Relaxed structures: Al5As2Sb3

A uniaxial stress strained Al5As2Sb3 along [0001]. Positive strain is tensile. Indices refer to the conventional cell of the ordered crystal (R-3m). On the cubic axes of the simpler crystal in which As and Sb aren't told apart, [0001] is of the type <111>. The atoms and the rest of the lattice relaxed, so that the only stress is the imposed one.

Al5As2Sb3 (R-3m), -2% uniaxial strain along [0001], relaxed in r2SCAN (VASP):
{"group": "R-3m", "cell": {"a": 3.869, "c": 48.955}, "sites": [["Al", "3b", 0, 0, 0.5], ["Al", "6c", 0, 0, 0.0944], ["Al", "6c", 0, 0, 0.2971], ["As", "6c", 0, 0, 0.399], ["Sb", "3a", 0, 0, 0], ["Sb", "6c", 0, 0, 0.2017]]}

Al5As2Sb3 (R-3m), -2% uniaxial strain along [0001], relaxed in PBEsol (VASP):
{"group": "R-3m", "cell": {"a": 3.841, "c": 49.141}, "sites": [["Al", "3b", 0, 0, 0.5], ["Al", "6c", 0, 0, 0.0944], ["Al", "6c", 0, 0, 0.2969], ["As", "6c", 0, 0, 0.399], ["Sb", "3a", 0, 0, 0], ["Sb", "6c", 0, 0, 0.2017]]}

Al5As2Sb3 (R-3m), -1% uniaxial strain along [0001], relaxed in r2SCAN (VASP):
{"group": "R-3m", "cell": {"a": 3.856, "c": 49.455}, "sites": [["Al", "3b", 0, 0, 0.5], ["Al", "6c", 0, 0, 0.0944], ["Al", "6c", 0, 0, 0.297], ["As", "6c", 0, 0, 0.399], ["Sb", "3a", 0, 0, 0], ["Sb", "6c", 0, 0, 0.2016]]}

Al5As2Sb3 (R-3m), -1% uniaxial strain along [0001], relaxed in PBEsol (VASP):
{"group": "R-3m", "cell": {"a": 3.827, "c": 49.643}, "sites": [["Al", "3b", 0, 0, 0.5], ["Al", "6c", 0, 0, 0.0944], ["Al", "6c", 0, 0, 0.2967], ["As", "6c", 0, 0, 0.399], ["Sb", "3a", 0, 0, 0], ["Sb", "6c", 0, 0, 0.2017]]}

Al5As2Sb3 (R-3m), +1% uniaxial strain along [0001], relaxed in r2SCAN (VASP):
{"group": "R-3m", "cell": {"a": 3.833, "c": 50.454}, "sites": [["Al", "3b", 0, 0, 0.5], ["Al", "6c", 0, 0, 0.0944], ["Al", "6c", 0, 0, 0.2966], ["As", "6c", 0, 0, 0.3991], ["Sb", "3a", 0, 0, 0], ["Sb", "6c", 0, 0, 0.2015]]}

Al5As2Sb3 (R-3m), +1% uniaxial strain along [0001], relaxed in PBEsol (VASP):
{"group": "R-3m", "cell": {"a": 3.8, "c": 50.646}, "sites": [["Al", "3b", 0, 0, 0.5], ["Al", "6c", 0, 0, 0.0944], ["Al", "6c", 0, 0, 0.2965], ["As", "6c", 0, 0, 0.3991], ["Sb", "3a", 0, 0, 0], ["Sb", "6c", 0, 0, 0.2016]]}

Al5As2Sb3 (R-3m), +2% uniaxial strain along [0001], relaxed in r2SCAN (VASP):
{"group": "R-3m", "cell": {"a": 3.822, "c": 50.953}, "sites": [["Al", "3b", 0, 0, 0.5], ["Al", "6c", 0, 0, 0.0944], ["Al", "6c", 0, 0, 0.2965], ["As", "6c", 0, 0, 0.3991], ["Sb", "3a", 0, 0, 0], ["Sb", "6c", 0, 0, 0.2015]]}

Al5As2Sb3 (R-3m), +2% uniaxial strain along [0001], relaxed in PBEsol (VASP):
{"group": "R-3m", "cell": {"a": 3.788, "c": 51.147}, "sites": [["Al", "3b", 0, 0, 0.5], ["Al", "6c", 0, 0, 0.0943], ["Al", "6c", 0, 0, 0.2964], ["As", "6c", 0, 0, 0.3991], ["Sb", "3a", 0, 0, 0], ["Sb", "6c", 0, 0, 0.2016]]}

Al5As2Sb3 (R-3m), +2% uniaxial strain along [0001], other dimensions held, relaxed in r2SCAN (VASP):
{"group": "R-3m", "cell": {"a": 3.845, "c": 50.953}, "sites": [["Al", "3b", 0, 0, 0.5], ["Al", "6c", 0, 0, 0.0943], ["Al", "6c", 0, 0, 0.2966], ["As", "6c", 0, 0, 0.3991], ["Sb", "3a", 0, 0, 0], ["Sb", "6c", 0, 0, 0.2015]]}

Al5As2Sb3 (R-3m), +2% uniaxial strain along [0001], other dimensions held, relaxed in PBEsol (VASP):
{"group": "R-3m", "cell": {"a": 3.813, "c": 51.147}, "sites": [["Al", "3b", 0, 0, 0.5], ["Al", "6c", 0, 0, 0.0942], ["Al", "6c", 0, 0, 0.2965], ["As", "6c", 0, 0, 0.399], ["Sb", "3a", 0, 0, 0], ["Sb", "6c", 0, 0, 0.2016]]}
